Relaxed structures: ScCuO2

A uniaxial stress strained ScCuO2 along [0001]. Positive strain is tensile. The atoms and the rest of the lattice relaxed, so that the only stress is the imposed one.

ScCuO2 (R-3m), -1.2% uniaxial strain along [0001], relaxed in r2SCAN (VASP):
{"group": "R-3m", "cell": {"a": 3.238, "c": 16.891}, "sites": [["Cu", "3a", 0, 0, 0], ["O", "6c", 0, 0, 0.1075], ["Sc", "3b", 0, 0, 0.5]]}

ScCuO2 (R-3m), -1.2% uniaxial strain along [0001], relaxed in vdW-DF-cx (SIESTA):
{"group": "R-3m", "cell": {"a": 3.218, "c": 16.955}, "sites": [["Cu", "3a", 0, 0, 0], ["O", "6c", 0, 0, 0.1078], ["Sc", "3b", 0, 0, 0.5]]}

ScCuO2 (R-3m), -2.4% uniaxial strain along [0001], relaxed in r2SCAN (VASP):
{"group": "R-3m", "cell": {"a": 3.254, "c": 16.686}, "sites": [["Cu", "3a", 0, 0, 0], ["O", "6c", 0, 0, 0.108], ["Sc", "3b", 0, 0, 0.5]]}

ScCuO2 (R-3m), -2.4% uniaxial strain along [0001], relaxed in PBEsol (VASP):
{"group": "R-3m", "cell": {"a": 3.238, "c": 16.576}, "sites": [["Cu", "3a", 0, 0, 0], ["O", "6c", 0, 0, 0.1081], ["Sc", "3b", 0, 0, 0.5]]}

ScCuO2 (R-3m), -2.4% uniaxial strain along [0001], relaxed in vdW-DF-cx (SIESTA):
{"group": "R-3m", "cell": {"a": 3.233, "c": 16.749}, "sites": [["Cu", "3a", 0, 0, 0], ["O", "6c", 0, 0, 0.1083], ["Sc", "3b", 0, 0, 0.5]]}

ScCuO2 (R-3m), -3.6% uniaxial strain along [0001], relaxed in r2SCAN (VASP):
{"group": "R-3m", "cell": {"a": 3.27, "c": 16.481}, "sites": [["Cu", "3a", 0, 0, 0], ["O", "6c", 0, 0, 0.1086], ["Sc", "3b", 0, 0, 0.5]]}

ScCuO2 (R-3m), -3.6% uniaxial strain along [0001], relaxed in PBEsol (VASP):
{"group": "R-3m", "cell": {"a": 3.255, "c": 16.373}, "sites": [["Cu", "3a", 0, 0, 0], ["O", "6c", 0, 0, 0.1088], ["Sc", "3b", 0, 0, 0.5]]}

ScCuO2 (R-3m), -3.6% uniaxial strain along [0001], relaxed in vdW-DF-cx (SIESTA):
{"group": "R-3m", "cell": {"a": 3.249, "c": 16.543}, "sites": [["Cu", "3a", 0, 0, 0], ["O", "6c", 0, 0, 0.1089], ["Sc", "3b", 0, 0, 0.5]]}

ScCuO2 (R-3m), -3.6% uniaxial strain along [0001], other dimensions held, relaxed in r2SCAN (VASP):
{"group": "R-3m", "cell": {"a": 3.224, "c": 16.481}, "sites": [["Cu", "3a", 0, 0, 0], ["O", "6c", 0, 0, 0.1081], ["Sc", "3b", 0, 0, 0.5]]}

ScCuO2 (R-3m), -3.6% uniaxial strain along [0001], other dimensions held, relaxed in PBEsol (VASP):
{"group": "R-3m", "cell": {"a": 3.207, "c": 16.373}, "sites": [["Cu", "3a", 0, 0, 0], ["O", "6c", 0, 0, 0.1083], ["Sc", "3b", 0, 0, 0.5]]}

ScCuO2 (R-3m), -3.6% uniaxial strain along [0001], other dimensions held, relaxed in vdW-DF-cx (SIESTA):
{"group": "R-3m", "cell": {"a": 3.204, "c": 16.543}, "sites": [["Cu", "3a", 0, 0, 0], ["O", "6c", 0, 0, 0.1084], ["Sc", "3b", 0, 0, 0.5]]}
